Orthorhombic GeZnSSe from first principles

GeZnSSe was modelled from PbSnSSe (Amm2; itself made from PbS by substitution) by replacing Sn by Zn, then replacing Pb by Ge.

How was it computed?
We optimised the atoms and lattice with plane-wave rev-vdW-DF2 in Quantum ESPRESSO, keeping the symmetry.

Computing times, on virtual CPUs of a shared server
Method | k-points | One run
rev-vdW-DF2 (Quantum ESPRESSO) | 10×10×10 | 2.7 min on 8 CPUs
r2SCAN+rVV10 (VASP) | 10×10×10 | not given
One run is the wall time to compute the 4-atom cell from scratch, at fixed geometry with those k-points, plus any analysis of its bands, orbitals and charges, which differs between methods.

A machine-learned potential finds that this structure, once disturbed, distorts and gains at least 92 meV per atom. The density of states is a broadened average over interpolated bands, and can be 20% or more from the value at the Fermi level itself. The formation energy's elemental references include the S8 molecule. The Fermi velocity is from interpolated bands, which at times puts it 10 to 20% too low.

Where are the atoms?
Orthorhombic, Amm2 (No. 38), with a = 3.551 Å, b = 3.533 Å, c = 12.916 Å
S 2a (0, 0, 0.4028)
Se 2b (1/2, 0, 0.6640)
Zn 2b (1/2, 0, 0.8558)
Ge 2a (0, 0, 0.0773)

What does the calculation predict?
Property | rev-vdW-DF2
Formation energy (eV/atom) | −0.268
Volume per atom (Å³) | 20.26
Density of states at E_F (states/eV per atom) | 0.30
Mean Fermi velocity (10⁵ m/s) | 4.7

It has no band gap in rev-vdW-DF2, and the states at the Fermi level are mainly Se p and S p.

What is known of its stability?
At 0 K, local-orbital LDA in the program CP2K finds it unstable, with imaginary vibration at the zone centre (down to 91i cm⁻¹).